Relaxed structures from a DFT study of Sr on Si's site in Si3N4 (P63/m)

They can include metastable forms and reference structures, such as a clean host or a free molecule. Learned potentials proposed many of the starting structures, and made any amorphous part.

A periodic cell (N48Si35Sr, charge -2), relaxed in r2SCAN:
84
Lattice="3.8028 -6.5866 5.8122 -7.6055 0 5.8122 -3.8028 -6.5866 -5.8122" pbc="T T T"
Sr -3.862 -6.141 -5.104
N -2.806 -8.728 -2.182
N -2.36 -4.547 -2.193
N -6.348 -6.414 -2.144
N -1.118 -11.137 -0.866
Si -3.592 -9.243 -0.716
N -5.184 -8.529 -0.735
N -9.032 -6.758 -0.709
N -1.466 -6.757 -0.736
Si -6.177 -5.423 -0.738
Si -1.587 -5.048 -0.738
N -4.742 -4.479 -0.711
N -1.364 -1.888 -0.713
N -7.578 -8.78 0.709
N -2.823 -8.709 0.721
N 0.002 -8.66 0.736
Si -5.994 -8.084 0.731
Si -1.339 -7.761 0.725
Si -8.911 -7.727 0.737
N -6.206 -6.366 0.738
N -2.383 -4.549 0.729
Si -3.994 -3.934 0.717
N -3.85 -2.21 0.735
Si -2.3 -1.521 0.718
Si -2.505 -11.984 2.225
Si -5.435 -11.626 2.195
N -3.865 -10.94 2.164
Si -3.59 -9.235 2.168
N -5.187 -8.534 2.186
N -9.028 -6.762 2.182
N -1.473 -6.761 2.183
Si -6.181 -5.426 2.196
Si 1.4 -5.425 2.169
Si -1.586 -5.06 2.18
Si -9.091 -4.97 2.164
N -4.771 -4.438 2.176
N 0.004 -4.371 2.177
Si 0.211 -2.671 2.189
Si -7.386 -2.629 2.188
N -1.369 -1.896 2.159
N -1.08 -11.177 2.324
N -7.494 -4.344 2.253
Si -0.211 -10.546 3.563
N -7.623 -8.772 3.619
N -2.786 -8.726 3.617
Si 1.549 -8.111 3.599
Si -8.99 -7.723 3.65
Si -1.37 -7.735 3.607
N -6.19 -6.377 3.642
N 1.256 -6.413 3.586
N -2.427 -4.58 3.631
Si -4.01 -3.899 3.625
N -3.816 -2.191 3.61
Si -2.235 -1.504 3.64
Si -5.178 -1.12 3.642
N -6.212 -11.168 3.659
Si -7.848 -10.509 3.708
N -0.021 -8.811 3.664
Si -6.029 -8.113 3.654
N -6.583 -2.133 3.653
N -3.693 -10.929 5.025
Si 1.285 -5.402 5.024
Si -5.29 -11.547 5.109
Si -3.581 -9.216 5.071
N -5.156 -8.531 5.08
N -1.434 -6.782 5.079
Si -6.207 -5.424 5.096
Si -1.628 -5.059 5.087
N -7.591 -4.371 5.108
N -4.826 -4.369 5.068
N -0.073 -4.356 5.079
Si -7.395 -2.667 5.086
N -5.959 -11.1 6.545
N -2.787 -8.734 6.539
Si -6.077 -8.131 6.539
Si -1.401 -7.716 6.537
N 1.256 -6.38 6.533
N -6.102 -6.337 6.53
N -2.461 -4.627 6.538
Si -4.026 -3.911 6.543
N -6.583 -2.122 6.545
N -5.149 -8.516 8.003
N -1.434 -6.771 7.995
N -4.818 -4.382 7.985

A periodic cell (N48Si35Sr, atomic moments summing to 1.4 μB), relaxed in r2SCAN:
84
Lattice="3.8028 -6.5866 5.8122 -7.6055 0 5.8122 -3.8028 -6.5866 -5.8122" pbc="T T T"
Sr -3.822 -6.18 -5.104
N -2.802 -8.727 -2.188
N -6.284 -6.389 -2.171
N -2.37 -4.552 -2.201
N -1.113 -11.104 -0.84
Si -3.609 -9.237 -0.735
N -5.183 -8.519 -0.741
N -1.459 -6.757 -0.736
N -9.028 -6.74 -0.708
Si -6.171 -5.411 -0.742
Si -1.589 -5.031 -0.742
N -4.748 -4.443 -0.731
N -1.351 -1.888 -0.711
N -7.576 -8.778 0.718
N -2.826 -8.729 0.718
N 0.012 -8.58 0.719
Si -5.995 -8.078 0.723
Si -8.9 -7.721 0.729
Si -1.458 -7.703 0.718
N -6.195 -6.359 0.723
N -2.393 -4.559 0.723
Si -3.999 -3.923 0.715
N -3.846 -2.201 0.718
Si -2.296 -1.528 0.718
Si -9.099 -4.954 2.149
Si -2.526 -11.975 2.207
Si -5.444 -11.629 2.188
N -3.873 -10.934 2.159
Si -3.608 -9.235 2.177
N -5.188 -8.528 2.18
N -1.447 -6.759 2.172
N -9.034 -6.748 2.171
Si -6.178 -5.423 2.185
Si 1.393 -5.418 2.175
Si -1.59 -5.039 2.177
N -4.778 -4.42 2.173
N 0.005 -4.372 2.174
N -7.5 -4.348 2.241
Si 0.22 -2.67 2.178
Si -7.354 -2.642 2.19
N -1.358 -1.893 2.151
N -1.089 -11.124 2.289
Si -0.201 -10.515 3.568
N -7.623 -8.763 3.647
N -0.003 -8.784 3.612
N -2.777 -8.722 3.609
Si -6.025 -8.1 3.638
Si 1.579 -8.099 3.616
Si -8.995 -7.714 3.63
Si -1.37 -7.727 3.613
N -6.193 -6.374 3.634
N 1.313 -6.39 3.608
N -2.432 -4.583 3.625
Si -4.016 -3.891 3.626
N -3.811 -2.177 3.619
Si -2.226 -1.5 3.629
Si -5.176 -1.11 3.644
N -6.221 -11.165 3.656
Si -7.837 -10.495 3.69
N -6.574 -2.131 3.654
N -3.7 -10.932 5.022
Si 1.269 -5.392 5.046
Si -5.302 -11.532 5.112
Si -3.555 -9.227 5.066
N -5.141 -8.535 5.064
N -1.417 -6.776 5.072
Si -6.217 -5.427 5.082
Si -1.636 -5.056 5.084
N -7.593 -4.374 5.106
N -4.83 -4.384 5.075
N -0.076 -4.349 5.079
Si -7.38 -2.671 5.085
N -6.002 -11.048 6.54
N -2.784 -8.726 6.536
Si -5.946 -8.13 6.535
Si -1.396 -7.709 6.535
N -6.161 -6.38 6.532
N 1.28 -6.373 6.532
N -2.464 -4.625 6.534
Si -4.024 -3.907 6.538
N -6.571 -2.12 6.54
N -5.13 -8.519 8.01
N -1.423 -6.767 7.994
N -4.817 -4.392 7.984

A periodic cell (N48Si35Sr, charge +2), relaxed in r2SCAN:
84
Lattice="3.8028 -6.5866 5.8122 -7.6055 0 5.8122 -3.8028 -6.5866 -5.8122" pbc="T T T"
N -2.843 -8.754 -2.164
Si -1.432 -7.772 -2.155
N -6.28 -6.439 -2.19
N -2.39 -4.561 -2.173
N -1.053 -11.118 -0.857
Si -3.729 -9.264 -0.765
N -5.292 -8.597 -0.751
Si -6.184 -5.485 -0.766
Si -1.548 -5.027 -0.786
N -1.535 -6.768 -0.736
N -9.063 -6.744 -0.698
N -4.785 -4.465 -0.728
N -1.384 -2.016 -0.734
Sr -0.769 -9.363 0.66
N -7.668 -8.799 0.743
N -3.078 -8.494 0.716
Si -6.082 -8.136 0.718
Si -9.021 -7.736 0.733
Si -2.384 -6.909 0.736
N -6.19 -6.409 0.715
N -2.513 -4.931 0.744
Si -4.065 -3.958 0.725
N -3.769 -2.268 0.694
Si -2.208 -1.521 0.715
Si -5.397 -11.663 2.134
N -3.816 -10.973 2.121
Si -2.407 -12.034 2.173
Si -3.7 -9.268 2.201
N -5.281 -8.591 2.195
N -9.037 -6.808 2.203
N -1.524 -6.757 2.196
Si -6.217 -5.485 2.175
Si 1.378 -5.468 2.192
N -4.823 -4.461 2.188
N -7.571 -4.415 2.213
N 0.012 -4.397 2.163
Si -7.232 -2.728 2.215
Si 0.192 -2.67 2.18
N -1.416 -2.04 2.168
N -1.062 -11.094 2.27
Si -9.148 -5.103 2.262
Si -1.554 -5.022 2.285
N 0.015 -8.804 3.483
N -6.198 -11.165 3.583
Si -7.846 -10.593 3.633
Si -0.234 -10.557 3.571
N -2.742 -8.788 3.561
Si -6.047 -8.124 3.648
Si 1.599 -8.116 3.633
Si -1.364 -7.758 3.604
N -6.259 -6.41 3.636
N 1.302 -6.43 3.609
Si -4.045 -3.924 3.645
N -3.852 -2.217 3.621
Si -2.276 -1.55 3.604
Si -5.18 -1.131 3.648
N -2.44 -4.586 3.665
N -6.52 -2.22 3.684
N -7.641 -8.815 3.807
Si -5.312 -11.61 4.97
N -3.728 -10.988 5.033
Si -3.461 -9.299 5.032
N -4.994 -8.474 4.993
N -1.406 -6.823 5.068
Si -6.232 -5.47 5.081
Si 1.387 -5.454 5.073
Si -1.603 -5.088 5.103
N -4.839 -4.463 5.082
N -7.59 -4.4 5.132
N -0.019 -4.39 5.101
Si -7.385 -2.672 5.103
N -5.955 -10.959 6.544
N -2.704 -8.829 6.526
Si -5.549 -8.046 6.516
Si -1.324 -7.761 6.529
N -6.229 -6.484 6.532
N 1.338 -6.418 6.527
N -2.458 -4.637 6.521
Si -4.037 -3.939 6.525
N -6.614 -2.162 6.554
N -6.223 -9.773 7.023
N -1.421 -6.809 7.981
N -4.829 -4.459 7.951
N -4.919 -8.404 8.06

A periodic cell (N48Si35Sr, charge +2, atomic moments summing to 1.5 μB), relaxed in r2SCAN:
84
Lattice="3.8028 -6.5866 5.8122 -7.6055 0 5.8122 -3.8028 -6.5866 -5.8122" pbc="T T T"
N -2.846 -8.751 -2.164
Si -1.433 -7.771 -2.153
N -6.283 -6.437 -2.185
N -2.385 -4.543 -2.195
N -1.096 -11.07 -0.845
Si -3.725 -9.266 -0.761
Si -6.206 -5.484 -0.759
Si -1.555 -5.018 -0.792
N -5.287 -8.59 -0.746
N -9.046 -6.793 -0.707
N -1.55 -6.757 -0.745
N -4.802 -4.461 -0.721
N -1.382 -2.007 -0.726
Sr -0.731 -9.341 0.716
N -3.072 -8.5 0.718
Si -6.079 -8.136 0.723
Si -9.016 -7.758 0.737
Si -2.391 -6.909 0.731
N -6.202 -6.408 0.721
N -2.52 -4.927 0.741
Si -4.071 -3.959 0.731
N -3.774 -2.268 0.689
Si -2.211 -1.516 0.719
N -7.66 -8.812 0.754
N -3.824 -10.979 2.132
Si -2.411 -12.035 2.177
Si -3.698 -9.274 2.2
N -5.276 -8.584 2.202
N -9.037 -6.809 2.196
N -1.53 -6.761 2.191
Si -6.226 -5.474 2.177
Si 1.369 -5.461 2.206
N -4.824 -4.466 2.192
N -7.576 -4.401 2.208
N 0.002 -4.394 2.166
Si -7.257 -2.711 2.231
Si 0.188 -2.669 2.184
N -1.418 -2.034 2.17
N -1.064 -11.091 2.279
Si -9.134 -5.104 2.25
Si -1.56 -5.025 2.285
N 0.032 -8.81 3.45
N -6.214 -11.188 3.601
Si -0.242 -10.56 3.586
N -2.724 -8.811 3.56
Si -6.046 -8.102 3.649
Si 1.614 -8.086 3.639
Si -1.357 -7.761 3.599
N -6.279 -6.395 3.638
N 1.266 -6.412 3.629
N -3.839 -2.232 3.618
Si -2.271 -1.549 3.608
Si -5.175 -1.164 3.641
Si -7.859 -10.585 3.652
N -2.445 -4.599 3.668
Si -4.046 -3.934 3.651
N -6.502 -2.256 3.696
N -7.633 -8.806 3.815
Si -5.33 -11.681 4.972
N -3.765 -10.995 5.041
Si -3.459 -9.309 5.029
N -4.944 -8.385 4.978
N -1.409 -6.833 5.067
Si -6.239 -5.468 5.09
Si 1.369 -5.436 5.084
Si -1.611 -5.096 5.109
N -4.839 -4.471 5.091
N -7.597 -4.399 5.14
N -0.039 -4.386 5.114
Si -7.385 -2.674 5.109
N -6.035 -11.067 6.522
N -2.719 -8.831 6.532
Si -5.445 -8.002 6.55
Si -1.334 -7.767 6.529
N -6.227 -6.485 6.543
N 1.334 -6.413 6.533
N -2.465 -4.656 6.532
Si -4.039 -3.951 6.536
N -6.039 -9.751 6.622
N -6.613 -2.17 6.561
N -1.425 -6.822 7.986
Si -1.602 -5.088 7.958
N -4.833 -4.458 7.965
N -4.89 -8.322 8.116

A periodic cell (N48Si35Sr, charge +4), relaxed in r2SCAN:
84
Lattice="3.8028 -6.5866 5.8122 -7.6055 0 5.8122 -3.8028 -6.5866 -5.8122" pbc="T T T"
Sr -3.768 -6.42 -5.09
N -2.413 -4.541 -2.263
N -2.778 -8.757 -2.176
N -6.14 -6.336 -2.241
Si -3.648 -9.233 -0.762
N -1.509 -6.707 -0.752
Si -6.153 -5.404 -0.773
Si -1.611 -4.96 -0.782
N -4.772 -4.365 -0.846
N -5.182 -8.497 -0.75
N -9.003 -6.765 -0.705
N -1.338 -1.904 -0.719
N -1.115 -10.942 -0.466
N -0.672 -10.393 0.726
N -2.872 -8.707 0.721
Si -5.977 -8.059 0.725
Si -8.859 -7.741 0.733
Si -1.923 -7.356 0.715
N -6.142 -6.339 0.695
N -2.427 -4.567 0.7
Si -4.035 -3.908 0.669
N -3.86 -2.201 0.665
Si -2.298 -1.598 0.709
N -7.539 -8.773 0.769
N -1.115 -10.937 1.914
Si -2.599 -12.024 2.144
Si -9.098 -4.985 2.132
N -1.336 -1.916 2.13
Si -5.475 -11.64 2.208
N -3.884 -10.932 2.171
Si -3.649 -9.234 2.208
N -5.196 -8.504 2.21
N -9.019 -6.771 2.183
N -1.482 -6.705 2.172
Si -6.166 -5.412 2.166
Si 1.409 -5.349 2.231
Si -1.603 -4.957 2.186
N -7.518 -4.36 2.208
N -4.792 -4.379 2.153
N 0.006 -4.368 2.18
Si -7.294 -2.677 2.206
Si 0.247 -2.679 2.175
Si -0.176 -10.407 3.494
N 0.031 -8.702 3.454
N -2.731 -8.768 3.592
Si 1.625 -8.042 3.617
Si -9.001 -7.715 3.644
Si -1.379 -7.702 3.6
N -6.192 -6.334 3.64
N -2.436 -4.549 3.633
Si -4.019 -3.852 3.626
N -3.779 -2.142 3.606
Si -2.197 -1.483 3.604
Si -5.156 -1.115 3.64
N -6.253 -11.189 3.706
Si -6.013 -8.041 3.665
N 1.44 -6.313 3.672
N -6.537 -2.154 3.656
Si -7.791 -10.42 3.765
N -7.603 -8.719 3.827
N -3.714 -10.953 5.029
Si -5.3 -11.581 5.124
Si -3.502 -9.268 5.054
N -5.072 -8.481 5.064
N -1.396 -6.761 5.054
Si -6.213 -5.361 5.062
Si 1.212 -5.433 5.126
Si -1.66 -5.044 5.09
N -7.613 -4.365 5.091
N -4.827 -4.34 5.1
N -0.068 -4.343 5.104
Si -7.349 -2.677 5.08
N -6.064 -11.127 6.535
N -2.797 -8.695 6.531
Si -5.404 -7.806 6.544
Si -1.389 -7.688 6.527
N 1.293 -6.423 6.536
N -6.531 -2.155 6.54
N -6.126 -6.306 6.561
N -2.48 -4.643 6.556
Si -4.019 -3.884 6.582
N -5.057 -8.464 8.027
N -1.398 -6.76 7.997
N -4.812 -4.324 8.096

A periodic cell (N48Si35Sr, charge -1, atomic moments summing to 0.7 μB), relaxed in r2SCAN:
84
Lattice="3.8028 -6.5866 5.8122 -7.6055 0 5.8122 -3.8028 -6.5866 -5.8122" pbc="T T T"
Sr -3.859 -6.141 -5.107
N -2.804 -8.728 -2.188
N -2.364 -4.54 -2.195
N -6.329 -6.408 -2.149
N -1.114 -11.101 -0.85
Si -3.597 -9.249 -0.731
N -5.178 -8.526 -0.736
N -1.471 -6.752 -0.741
N -9.041 -6.741 -0.703
Si -6.177 -5.425 -0.737
Si -1.593 -5.031 -0.739
N -4.749 -4.468 -0.712
N -1.356 -1.892 -0.707
N -7.579 -8.781 0.715
N -2.814 -8.733 0.719
N 0.027 -8.526 0.736
Si -5.993 -8.086 0.727
Si -8.909 -7.723 0.733
Si -1.438 -7.705 0.72
N -6.205 -6.369 0.735
N -2.388 -4.551 0.729
Si -3.999 -3.928 0.72
N -3.846 -2.206 0.732
Si -2.296 -1.519 0.722
Si -2.498 -11.976 2.225
Si -5.435 -11.625 2.194
N -3.864 -10.941 2.166
Si -3.593 -9.245 2.177
N -5.18 -8.533 2.181
N -1.467 -6.759 2.181
N -9.04 -6.745 2.171
Si -6.181 -5.429 2.191
Si 1.391 -5.43 2.18
Si -1.591 -5.045 2.181
Si -9.099 -4.949 2.16
N -4.776 -4.433 2.178
N 0.004 -4.376 2.173
N -7.496 -4.348 2.249
Si 0.213 -2.672 2.184
Si -7.356 -2.639 2.196
N -1.365 -1.899 2.159
N -1.082 -11.136 2.308
Si -0.217 -10.538 3.571
N -7.626 -8.769 3.634
N -0.011 -8.802 3.638
N -2.775 -8.728 3.614
Si -6.027 -8.114 3.641
Si 1.563 -8.107 3.617
Si -8.995 -7.716 3.633
Si -1.365 -7.732 3.62
N -6.197 -6.382 3.637
N 1.271 -6.409 3.598
N -2.429 -4.58 3.632
Si -4.015 -3.899 3.629
N -3.815 -2.188 3.624
Si -2.232 -1.502 3.638
Si -5.173 -1.111 3.647
N -6.214 -11.155 3.656
Si -7.853 -10.513 3.696
N -6.571 -2.138 3.66
N -3.696 -10.931 5.031
Si 1.296 -5.393 5.036
Si -5.299 -11.53 5.108
Si -3.553 -9.225 5.07
N -5.137 -8.538 5.065
N -1.429 -6.777 5.08
Si -6.215 -5.431 5.085
Si -1.627 -5.056 5.089
N -7.592 -4.377 5.111
N -4.828 -4.388 5.075
N -0.069 -4.357 5.077
Si -7.387 -2.67 5.089
N -5.985 -11.032 6.542
N -2.778 -8.732 6.542
Si -5.955 -8.138 6.539
Si -1.393 -7.71 6.54
N -6.151 -6.376 6.531
N 1.271 -6.375 6.536
N -2.458 -4.622 6.538
Si -4.025 -3.913 6.542
N -6.579 -2.121 6.545
N -5.127 -8.52 8.019
N -1.434 -6.767 7.999
N -4.822 -4.399 7.977

A periodic cell (N48Si35Sr, charge +1, atomic moments summing to 2.1 μB), relaxed in r2SCAN:
84
Lattice="3.8028 -6.5866 5.8122 -7.6055 0 5.8122 -3.8028 -6.5866 -5.8122" pbc="T T T"
Sr -3.814 -6.226 -5.118
N -2.803 -8.731 -2.185
N -6.252 -6.375 -2.181
N -2.369 -4.561 -2.197
N -1.112 -11.136 -0.845
Si -3.616 -9.232 -0.734
N -5.183 -8.51 -0.738
N -1.456 -6.755 -0.73
N -9.016 -6.748 -0.712
Si -6.172 -5.4 -0.735
Si -1.582 -5.028 -0.733
N -4.748 -4.433 -0.728
N -1.358 -1.892 -0.72
N -7.57 -8.776 0.742
N -2.823 -8.735 0.723
N 0.004 -8.649 0.707
Si -5.995 -8.067 0.726
Si -8.895 -7.725 0.73
Si -1.471 -7.688 0.718
N -6.193 -6.35 0.722
N -2.391 -4.555 0.725
Si -3.997 -3.922 0.722
N -3.848 -2.202 0.691
Si -2.297 -1.54 0.713
N -1.354 -1.891 2.145
Si -2.581 -11.997 2.191
Si -5.454 -11.631 2.184
N -3.884 -10.926 2.156
Si -3.623 -9.225 2.18
N -5.199 -8.519 2.188
N -9.027 -6.759 2.179
N -1.438 -6.757 2.168
Si -6.179 -5.415 2.186
Si 1.401 -5.399 2.176
Si -9.096 -4.967 2.15
Si -1.586 -5.032 2.177
N -4.781 -4.41 2.175
N 0.009 -4.37 2.175
N -7.506 -4.345 2.239
Si 0.224 -2.67 2.176
Si -7.355 -2.642 2.185
N -1.092 -11.185 2.332
N -0.006 -8.783 3.521
Si -0.179 -10.514 3.598
N -2.78 -8.73 3.609
Si 1.591 -8.094 3.603
Si -9.008 -7.711 3.641
Si -1.387 -7.721 3.605
N -6.193 -6.364 3.636
N 1.324 -6.384 3.609
N -2.431 -4.581 3.622
Si -4.012 -3.883 3.625
N -3.803 -2.167 3.614
N -6.578 -2.126 3.647
Si -2.216 -1.503 3.625
Si -5.178 -1.112 3.638
N -6.222 -11.173 3.659
Si -7.826 -10.498 3.689
N -7.624 -8.76 3.741
Si -6.018 -8.083 3.65
N -3.707 -10.931 5.022
Si 1.241 -5.4 5.048
Si -5.303 -11.544 5.115
Si -3.558 -9.228 5.07
N -5.144 -8.53 5.072
N -1.407 -6.777 5.063
Si -6.21 -5.41 5.08
Si -1.642 -5.055 5.081
N -7.593 -4.371 5.105
N -4.829 -4.366 5.073
N -0.081 -4.344 5.082
Si -7.377 -2.671 5.079
N -6.018 -11.085 6.544
N -2.784 -8.724 6.533
Si -5.935 -8.091 6.531
Si -1.398 -7.708 6.529
N -6.141 -6.355 6.535
N 1.273 -6.38 6.526
N -2.468 -4.631 6.531
Si -4.022 -3.903 6.538
N -6.569 -2.12 6.536
N -5.136 -8.518 7.997
N -1.41 -6.766 7.989
N -4.812 -4.372 7.993

A periodic cell (N48Si35Sr, charge +3, atomic moments summing to 0.7 μB), relaxed in r2SCAN:
84
Lattice="3.8028 -6.5866 5.8122 -7.6055 0 5.8122 -3.8028 -6.5866 -5.8122" pbc="T T T"
Sr -3.796 -6.361 -5.093
N -2.39 -4.55 -2.252
N -2.797 -8.738 -2.178
N -6.153 -6.336 -2.236
Si -3.662 -9.233 -0.766
N -5.204 -8.508 -0.758
Si -6.141 -5.404 -0.773
Si -1.6 -4.971 -0.775
N -4.755 -4.376 -0.845
N -9.002 -6.765 -0.701
N -1.479 -6.721 -0.746
N -1.345 -1.898 -0.72
N -1.104 -10.971 -0.524
N -0.812 -10.247 0.722
N -2.931 -8.672 0.719
Si -5.984 -8.066 0.723
Si -8.87 -7.743 0.734
Si -1.858 -7.421 0.715
N -6.141 -6.344 0.696
N -2.417 -4.566 0.7
Si -4.02 -3.906 0.662
N -3.851 -2.195 0.667
Si -2.294 -1.559 0.708
N -7.548 -8.777 0.767
N -1.093 -10.967 1.971
Si -9.079 -4.986 2.132
N -4.782 -4.381 2.147
N -1.349 -1.911 2.131
Si -2.559 -11.983 2.152
Si -5.466 -11.637 2.209
N -3.885 -10.929 2.168
Si -3.658 -9.233 2.208
N -5.214 -8.515 2.211
N -9.012 -6.776 2.184
N -1.451 -6.721 2.166
Si -6.155 -5.418 2.168
Si 1.405 -5.352 2.233
Si -1.598 -4.971 2.179
N -7.494 -4.361 2.228
N 0.006 -4.361 2.175
Si -7.29 -2.678 2.209
Si 0.232 -2.665 2.175
Si -0.173 -10.444 3.464
N 0.032 -8.723 3.458
N -2.746 -8.744 3.592
Si 1.616 -8.044 3.62
Si -9 -7.725 3.643
Si -1.369 -7.713 3.6
N -6.186 -6.346 3.64
N -2.439 -4.567 3.626
Si -4.016 -3.857 3.624
N -3.787 -2.147 3.604
Si -2.208 -1.475 3.6
Si -5.159 -1.11 3.642
N -6.235 -11.185 3.702
Si -6.024 -8.059 3.666
N 1.419 -6.318 3.667
N -6.538 -2.15 3.661
Si -7.798 -10.453 3.794
N -7.609 -8.736 3.822
N -3.693 -10.949 5.022
Si -5.283 -11.573 5.129
Si -3.499 -9.266 5.054
N -5.076 -8.488 5.066
N -1.401 -6.769 5.054
Si -6.212 -5.367 5.06
Si 1.24 -5.398 5.118
Si -1.657 -5.052 5.089
N -7.604 -4.361 5.099
N -4.824 -4.348 5.1
N -0.08 -4.342 5.095
Si -7.36 -2.667 5.083
N -6.022 -11.124 6.54
N -2.792 -8.698 6.533
Si -5.425 -7.821 6.547
Si -1.384 -7.688 6.529
N 1.282 -6.397 6.537
N -6.545 -2.144 6.542
N -6.135 -6.314 6.558
N -2.48 -4.648 6.553
Si -4.018 -3.891 6.587
N -5.054 -8.465 8.032
N -1.409 -6.763 7.997
N -4.809 -4.339 8.093

A periodic cell (N96Si71Sr, charge -2), relaxed in r2SCAN:
168
Lattice="0 13.1731 0 11.4083 6.5866 0 -3.8028 6.5866 -11.6244" pbc="T T T"
N -2.166 8.641 -10.896
N 3.754 10.943 -10.896
N 1.015 10.993 -10.898
Si -2.272 11.602 -10.898
Si 5.301 11.64 -10.9
Si 2.393 12.017 -10.899
N -2.294 13.405 -10.9
N 5.053 13.364 -10.901
Sr 7.54 13.619 -10.905
N 1.315 15.102 -10.9
Si -0.238 15.84 -10.899
N -2.789 17.623 -10.897
N 0.02 17.55 -10.9
N 4.776 17.606 -10.901
N 7.613 17.662 -10.894
Si 1.609 18.237 -10.898
Si 6.266 18.547 -10.899
Si -1.313 18.605 -10.896
N 1.404 19.96 -10.896
N 5.208 21.761 -10.898
Si 3.607 22.397 -10.898
Si -1.501 8.192 -9.462
N 6.235 11.264 -9.461
Si -2.414 14.314 -9.458
Si 4.01 17.082 -9.457
N -1.429 6.395 -9.447
N 0.101 8.802 -9.37
Si 0.215 10.519 -9.434
N -1.35 11.219 -9.434
N 2.359 12.958 -9.442
Si 5.088 14.348 -9.395
Si 2.158 14.682 -9.444
N -1.045 15.388 -9.434
N 3.717 15.38 -9.446
N 2.413 17.789 -9.438
N 6.135 19.553 -9.437
Si 1.418 20.903 -9.433
Si 6.013 21.254 -9.443
N 2.835 21.882 -9.445
N 7.602 21.952 -9.448
Si 7.808 23.656 -9.442
N 6.5 15.176 -9.304
Si 7.369 15.8 -8.06
Si -1.396 5.445 -7.99
N -2.393 8.578 -8.002
Si 3.6 9.238 -7.989
N 3.787 10.948 -8.003
N 1.024 11.005 -7.974
N 8.604 11.008 -7.993
Si -2.235 11.629 -8.013
Si 5.36 11.653 -7.982
Si 2.422 12.017 -7.983
N 5.051 13.332 -7.95
N -2.408 13.371 -8
N 1.341 15.132 -7.983
Si -0.229 15.86 -7.984
N 7.588 17.538 -7.97
N -0.016 17.575 -7.988
N 4.798 17.583 -7.993
Si 1.585 18.231 -7.986
Si 6.219 18.583 -8.011
N 1.414 19.952 -7.982
N 5.194 21.747 -7.987
N -1.42 6.383 -6.534
Si 1.372 7.736 -6.534
Si -1.601 8.116 -6.548
N 2.785 8.744 -6.541
N 0.001 8.78 -6.516
Si 0.198 10.5 -6.538
Si 7.804 10.496 -6.536
N -1.384 11.203 -6.54
N 6.219 11.202 -6.542
N 2.372 12.966 -6.53
Si 5.184 14.326 -6.541
Si 2.205 14.692 -6.537
N 6.604 15.315 -6.519
N -1.034 15.352 -6.541
N 3.795 15.367 -6.54
Si 4.005 17.079 -6.546
N 2.414 17.777 -6.533
N 6.185 19.544 -6.546
Si 8.981 20.905 -6.55
Si 6.014 21.265 -6.54
N 7.6 21.953 -6.542
N -0.013 4.385 -5.094
Si 1.58 5.054 -5.078
Si -1.389 5.428 -5.082
N 1.403 6.783 -5.083
N 5.17 8.552 -5.091
Si 3.586 9.256 -5.091
N 1.007 10.996 -5.08
N 3.789 10.974 -5.093
N 8.608 11.002 -5.087
Si 5.38 11.656 -5.088
Si 2.407 12.02 -5.082
N 5.198 13.374 -5.077
N 1.373 15.145 -5.088
N 8.988 15.145 -5.08
Si -0.22 15.835 -5.078
Si 7.394 15.832 -5.09
N 4.809 17.581 -5.092
N 7.596 17.555 -5.07
Si 9.184 18.239 -5.093
Si 6.215 18.595 -5.095
N 8.999 19.961 -5.099
N 3.801 15.366 -3.65
N 2.419 4.614 -3.63
N 6.176 6.375 -3.645
Si 1.373 7.729 -3.627
Si 6.006 8.098 -3.637
N 0 8.779 -3.626
N 2.768 8.765 -3.642
N 7.593 8.78 -3.644
Si 0.198 10.495 -3.632
Si 7.806 10.493 -3.63
N 6.213 11.188 -3.64
N 2.379 12.971 -3.632
N 9.991 12.959 -3.629
Si 5.179 14.327 -3.633
Si 2.199 14.705 -3.621
Si 9.819 14.682 -3.634
N -1.008 15.319 -3.649
N 6.593 15.329 -3.626
Si 4.003 17.085 -3.636
N 10.026 17.792 -3.633
Si 8.985 20.912 -3.637
N -0.019 4.366 -2.198
Si 1.568 5.04 -2.159
Si 6.225 5.428 -2.191
N 1.402 6.784 -2.177
N 5.141 8.542 -2.194
Si 3.572 9.272 -2.192
N 1 11.007 -2.175
N 3.786 10.987 -2.191
N 8.599 10.998 -2.184
Si 5.386 11.647 -2.185
Si 2.406 12.032 -2.177
Si 10.021 11.998 -2.164
N 5.216 13.367 -2.185
N 1.405 15.161 -2.166
N 9.001 15.162 -2.184
Si 7.405 15.824 -2.182
N 7.591 17.535 -2.164
N 4.826 17.592 -2.198
Si 9.164 18.24 -2.194
N 8.854 19.919 -2.226
Si -0.24 2.628 -2.109
N 10.294 8.599 -0.866
Si 8.888 7.762 -0.782
N 3.904 15.389 -0.8
Si 4.018 3.933 -0.739
N 2.452 4.631 -0.737
N 6.163 6.371 -0.733
Si 1.389 7.727 -0.717
Si 5.958 8.094 -0.731
N -0.002 8.778 -0.723
N 2.758 8.801 -0.742
N 7.516 8.793 -0.735
Si 0.202 10.483 -0.727
Si 7.812 10.494 -0.719
N 6.215 11.201 -0.735
N 2.374 12.981 -0.721
N 9.939 12.967 -0.737
Si 5.221 14.318 -0.735
Si 9.816 14.668 -0.729
Si 2.303 14.78 -0.706
N 6.639 15.295 -0.725
N 10.039 17.852 -0.713
